Relaxed structures: Pt3SeS5

In Pt3SeS5, every Pt atom was replaced by Ge, Pd or Sn. Each began in the structure of Pt3SeS5, and the atoms and the lattice relaxed within its symmetry.

Pt3SeS5 (R3), relaxed in rVV10 (our DFT code):
{"group": "R3", "cell": {"a": 6.331, "c": 15.247}, "sites": [["Pt", "9b", 0.0002, 0.6629, 0.9991], ["S", "3a", 0, 0, 0.4133], ["S", "3a", 0, 0, 0.7461], ["S", "9b", 0.0048, 0.3375, 0.5847], ["Se", "3a", 0, 0, 0.0892]]}

Pt3SeS5 (R3), relaxed in SCAN+rVV10 (VASP):
{"group": "R3", "cell": {"a": 6.162, "c": 15.697}, "sites": [["Pt", "9b", 0.0037, 0.6702, 0.3342], ["S", "3a", 0, 0, 0.2578], ["S", "3a", 0, 0, 0.5908], ["S", "9b", 0.0005, 0.3294, 0.0778], ["Se", "3a", 0, 0, 0.9154]]}

Pt3SeS5 (R3), relaxed in HSE06+D3(BJ) (our DFT code) (doubtful: it relaxed to a cell whose proportions differ from the given one's by over 8%):
{"group": "R3", "cell": {"a": 6.169, "c": 14.194}, "sites": [["Pt", "9b", 0.0003, 0.6629, 0.999], ["S", "3a", 0, 0, 0.4165], ["S", "3a", 0, 0, 0.7491], ["S", "9b", 0.0048, 0.3372, 0.5819], ["Se", "3a", 0, 0, 0.0917]]}

Pt3SeS5 (R3), relaxed in optB88-vdW (CP2K):
{"group": "R3", "cell": {"a": 6.282, "c": 15.603}, "sites": [["Pt", "9b", 0.0041, 0.6705, 0.3343], ["S", "3a", 0, 0, 0.2553], ["S", "3a", 0, 0, 0.5882], ["S", "9b", 0.0007, 0.3295, 0.0805], ["Se", "3a", 0, 0, 0.9122]]}

Ge3SeS5 (R3), relaxed in SCAN+rVV10 (VASP):
{"group": "R3", "cell": {"a": 5.972, "c": 17.81}, "sites": [["Ge", "9b", 0.0048, 0.6714, 0.3325], ["S", "3a", 0, 0, 0.4095], ["S", "3a", 0, 0, 0.7431], ["S", "9b", 0.0013, 0.3337, 0.5884], ["Se", "3a", 0, 0, 0.0846]]}

Ge3SeS5 (R3), relaxed in HSE06+D3(BJ) (our DFT code):
{"group": "R3", "cell": {"a": 5.895, "c": 17.231}, "sites": [["Ge", "9b", 0.0047, 0.6713, 0.3325], ["S", "3a", 0, 0, 0.4113], ["S", "3a", 0, 0, 0.7449], ["S", "9b", 0.0017, 0.3341, 0.5867], ["Se", "3a", 0, 0, 0.0865]]}

Pd3SeS5 (R3), relaxed in rVV10 (our DFT code):
{"group": "R3", "cell": {"a": 6.343, "c": 14.526}, "sites": [["Pd", "9b", 0.0004, 0.6623, 0.999], ["S", "3a", 0, 0, 0.4183], ["S", "3a", 0, 0, 0.7509], ["S", "9b", 0.0048, 0.338, 0.5802], ["Se", "3a", 0, 0, 0.0932]]}

Pd3SeS5 (R3), relaxed in SCAN+rVV10 (VASP):
{"group": "R3", "cell": {"a": 6.191, "c": 14.76}, "sites": [["Pd", "9b", 0.0003, 0.663, 0.9991], ["S", "3a", 0, 0, 0.4151], ["S", "3a", 0, 0, 0.7477], ["S", "9b", 0.0046, 0.3377, 0.5833], ["Se", "3a", 0, 0, 0.09]]}

Pd3SeS5 (R3), relaxed in HSE06+D3(BJ) (our DFT code):
{"group": "R3", "cell": {"a": 6.159, "c": 13.583}, "sites": [["Pd", "9b", 0.0006, 0.6623, 0.999], ["S", "3a", 0, 0, 0.4216], ["S", "3a", 0, 0, 0.7537], ["S", "9b", 0.0052, 0.3379, 0.5775], ["Se", "3a", 0, 0, 0.0953]]}

Sn3SeS5 (R3), relaxed in r2SCAN+D3(BJ) (our DFT code):
{"group": "R3", "cell": {"a": 6.384, "c": 18.046}, "sites": [["S", "3a", 0, 0, 0.4129], ["S", "3a", 0, 0, 0.7464], ["S", "9b", 0.0015, 0.3342, 0.585], ["Se", "3a", 0, 0, 0.0882], ["Sn", "9b", 0.0032, 0.6698, 0.3325]]}

Sn3SeS5 (R3), relaxed in rVV10 (our DFT code):
{"group": "R3", "cell": {"a": 6.535, "c": 17.656}, "sites": [["S", "3a", 0, 0, 0.2503], ["S", "3a", 0, 0, 0.5839], ["S", "9b", 0.0006, 0.3349, 0.7517], ["Se", "3a", 0, 0, 0.9079], ["Sn", "9b", 0.0001, 0.663, 0.0009]]}

Sn3SeS5 (R3), relaxed in SCAN+rVV10 (VASP):
{"group": "R3", "cell": {"a": 6.394, "c": 18.062}, "sites": [["S", "3a", 0, 0, 0.4129], ["S", "3a", 0, 0, 0.7462], ["S", "9b", 0.0014, 0.3343, 0.5851], ["Se", "3a", 0, 0, 0.0881], ["Sn", "9b", 0.0037, 0.6704, 0.3325]]}

Sn3SeS5 (R3), relaxed in HSE06+D3(BJ) (our DFT code):
{"group": "R3", "cell": {"a": 6.321, "c": 17.372}, "sites": [["S", "3a", 0, 0, 0.251], ["S", "3a", 0, 0, 0.5846], ["S", "9b", 0.0008, 0.3351, 0.7508], ["Se", "3a", 0, 0, 0.9092], ["Sn", "9b", 0, 0.6635, 0.0009]]}

Sn3SeS5 (R3), relaxed in optB88-vdW (CP2K):
{"group": "R3", "cell": {"a": 6.564, "c": 17.558}, "sites": [["S", "3a", 0, 0, 0.2497], ["S", "3a", 0, 0, 0.5832], ["S", "9b", 0.0003, 0.3347, 0.7522], ["Se", "3a", 0, 0, 0.908], ["Sn", "9b", 0.0036, 0.6701, 0.3341]]}

Ge3SeS5 (R3), held on the lattice of Pt3SeS5, relaxed in r2SCAN+D3(BJ) (our DFT code):
{"group": "R3", "cell": {"a": 6.197, "c": 15.432}, "sites": [["Ge", "9b", 0.0074, 0.6735, 0.3325], ["S", "3a", 0, 0, 0.417], ["S", "3a", 0, 0, 0.7513], ["S", "9b", 0.0004, 0.3361, 0.2471], ["Se", "3a", 0, 0, 0.0929]]}

Ge3SeS5 (R3), held on the lattice of Pt3SeS5, relaxed in rVV10 (our DFT code):
{"group": "R3", "cell": {"a": 6.33, "c": 15.259}, "sites": [["Ge", "9b", 0.0001, 0.6571, 0.9993], ["S", "3a", 0, 0, 0.4204], ["S", "3a", 0, 0, 0.7545], ["S", "9b", 0.0005, 0.3354, 0.2435], ["Se", "3a", 0, 0, 0.0968]]}

Ge3SeS5 (R3), held on the lattice of Pt3SeS5, relaxed in SCAN+rVV10 (VASP):
{"group": "R3", "cell": {"a": 6.162, "c": 15.698}, "sites": [["Ge", "9b", 0.0082, 0.6731, 0.3326], ["S", "3a", 0, 0, 0.4163], ["S", "3a", 0, 0, 0.751], ["S", "9b", 0.0005, 0.336, 0.2475], ["Se", "3a", 0, 0, 0.0923]]}

Ge3SeS5 (R3), held on the lattice of Pt3SeS5, relaxed in HSE06+D3(BJ) (our DFT code) (doubtful: it relaxed to a cell whose proportions differ from the given one's by over 8%):
{"group": "R3", "cell": {"a": 6.169, "c": 14.196}, "sites": [["Ge", "9b", 0.0075, 0.6735, 0.3325], ["S", "3a", 0, 0, 0.4212], ["S", "3a", 0, 0, 0.7559], ["S", "9b", 0.0033, 0.3334, 0.5759], ["Se", "3a", 0, 0, 0.0976]]}
